Crystal record: Pd6Cu2AgZn3 (P-1)

Pd6Cu2AgZn3 was derived from Ir2CuZn (C2/m) by replacing Ir by Pd, then replacing 33.3% of the Cu by Ag in an ordered pattern.

The DFT code relaxed the cell in r2SCAN, with the DFT code's soft PAW datasets, plane waves to 500 eV, Gaussian smearing of 0.1 eV. A copy was also relaxed with the hybrid HSE06 and PBEsol.

Computing times, on virtual CPUs of a shared AMD EPYC server
Method | k-points | One run
r2SCAN | 7×6×6 | 2.1 min on 2 CPUs
PBEsol | 7×6×6 | 3.5 min on 1 CPU
r2SCAN+SOC | 7×6×6 | 2.2 min on 6 CPUs
HSE06 | 7×6×6 | 1.8 min on 12 CPUs
PBEsol+DMFT (w2dynamics) | 8×6×6 | not given
One run is the wall time to compute the 12-atom cell from scratch, at fixed geometry with those k-points, plus any analysis of its bands, orbitals and charges, which differs between methods. DMFT's k-points and times are for primitive cells, which can have fewer atoms, and one run covers its bands and all the iterations of its loop.

HSE06 tends to make a metal's bands too wide and its moments too large, so a GGA is often nearer to measurement. The density of states is a broadened average over interpolated bands, and can be 20% or more from the value at the Fermi level itself.

data_Pd6Cu2AgZn3
_symmetry_space_group_name_H-M 'P-1'
_symmetry_Int_Tables_number 2
_cell_length_a 5.582
_cell_length_b 5.927
_cell_length_c 6.013
_cell_angle_alpha 76.19
_cell_angle_beta 76.72
_cell_angle_gamma 63.39
loop_
_atom_site_label
_atom_site_fract_x
_atom_site_fract_y
_atom_site_fract_z
Ag1 0 0 0
Cu1 0.3334 0.6672 0.3319
Zn1 0.1694 0.3364 0.6661
Zn2 0.5 0 0
Pd1 0.7406 0.5151 0.0046
Pd2 0.5773 0.1731 0.34
Pd3 0.079 0.1741 0.3462

Property | Method and value
Formation energy (eV/atom) | r2SCAN gives −0.266, HSE06 gives −0.361, PBEsol gives −0.255
Volume per atom (Å³) | r2SCAN gives 14.25, HSE06 gives 14.52, PBEsol gives 13.95
Bulk modulus (GPa) | PBEsol gives 167
Density of states within 0.4 eV of E_F (states/eV per atom) | r2SCAN gives 0.41, HSE06 gives 0.30, PBEsol gives 0.45
Shear modulus (GPa) | PBEsol gives 49

It has no band gap in r2SCAN. It has none in HSE06 either. Dynamical mean-field theory (PBEsol+DMFT in w2dynamics; U = 5.1 eV and J = 0.7 eV on Pd d) describes the paramagnet at 600 K. Such results depend on U and J. The paramagnet is a Fermi liquid. It has a mass enhancement of 1.0 and no large unscreened d moment.

At 0 K, r2SCAN finds no imaginary vibration at the zone centre. Its r2SCAN energy of mixing from Pd2CuZn and Pd2AgZn in the C2/m structure is +6 meV/atom.